Crystal record: Ce3GaN (Pm-3m)

Ce3GaN was modelled from Ce3AlN (Pm-3m) by replacing Al by Ga.

How was it computed?
Our DFT code relaxed the cell in PBEsol, with our DFT code's soft PAW datasets, plane waves to 420 eV, Gaussian smearing of 0.1 eV. That geometry also served for PBEsol+SOC (VASP). A copy was also relaxed with the hybrid HSE06 (our DFT code) and the machine-learned potential MACE-MPA-0.

Computing times, on virtual CPUs of a shared Intel Xeon server
Method | k-points | One run
PBEsol (our DFT code) | 8×8×8 | 78 s on 1 CPU
PBEsol+SOC (VASP) | 8×8×8 | not given
r2SCAN (our DFT code) | 8×8×8 | 80 s on 2 CPUs
HSE06 (our DFT code) | 7×7×7 | 2.6 min on 16 CPUs
HISS (our DFT code) | 7×7×7 | 3.2 min on 16 CPUs
MACE-MPA-0 | n/a | under 1 s on 1 CPU
One run is the wall time to compute the 5-atom cell from scratch, at fixed geometry with those k-points, plus any analysis of its bands, orbitals and charges, which differs between methods.

HSE06 tends to make a metal's bands too wide and its moments too large, so a GGA is often nearer to measurement. The density of states is a broadened average over interpolated bands, and can be 20% or more from the value at the Fermi level itself. Bulk Ce3GaN was computed with parallel spins. At its relaxed geometry under PBEsol, the lower of two antiparallel starts ends within 15 meV per magnetic atom, so the true order is left open.

Where are the atoms?
The crystal is cubic, Pm-3m (No. 221), with a = 4.763 Å. Its sites are N 1b (1/2, 1/2, 1/2); Ga 1a (0, 0, 0); Ce 3c (0, 1/2, 1/2).

What does the calculation predict?
Property | PBEsol | HSE06 | PBEsol+SOC | MACE-MPA-0
Formation energy (eV/atom) | −0.799 | n/a | n/a | −0.822
Spin moment per atom (μB) | 0.35 | 0.64 | 0.31 | n/a
Volume per atom (Å³) | 21.61 | n/a | n/a | 22.54
Bulk modulus (GPa) | 82 | n/a | n/a | 70
Density of states at E_F (states/eV per atom) | 1.99 | 0.35 | 2.15 | n/a
Shear modulus (GPa) | 49 | n/a | n/a | 32

It has no band gap in PBEsol, and the states at the Fermi level are mainly Ce f. It has none in HSE06 or HISS either. The hybrid HSE06 in the program VASP has no result, as it failed a test of convergence.

What has been measured?
The measured lattice constant a is 4.9817 Å (Kirchner, 2006), while PBEsol gives 4.763 Å.

What is known of its stability?
At 0 K, PBEsol finds no imaginary vibration at the zone centre.